Relaxed structures: RuAl2

Hydrostatic pressure was applied to RuAl2. The atoms and the lattice relaxed at each pressure.

RuAl2 (I4/mmm), at 5 GPa, relaxed in PBEsol (ABINIT):
{"group": "I4/mmm", "cell": {"a": 3.1, "c": 8.354}, "sites": [["Al", "4e", 0, 0, 0.3402], ["Ru", "2a", 0, 0, 0]]}

RuAl2 (I4/mmm), at 10 GPa, relaxed in PBEsol (ABINIT):
{"group": "I4/mmm", "cell": {"a": 3.076, "c": 8.285}, "sites": [["Al", "4e", 0, 0, 0.3398], ["Ru", "2a", 0, 0, 0]]}

RuAl2 (I4/mmm), at 15 GPa, relaxed in PBEsol (ABINIT):
{"group": "I4/mmm", "cell": {"a": 3.054, "c": 8.224}, "sites": [["Al", "4e", 0, 0, 0.3394], ["Ru", "2a", 0, 0, 0]]}

RuAl2 (I4/mmm), at 20 GPa, relaxed in PBEsol (ABINIT):
{"group": "I4/mmm", "cell": {"a": 3.034, "c": 8.17}, "sites": [["Al", "4e", 0, 0, 0.3391], ["Ru", "2a", 0, 0, 0]]}
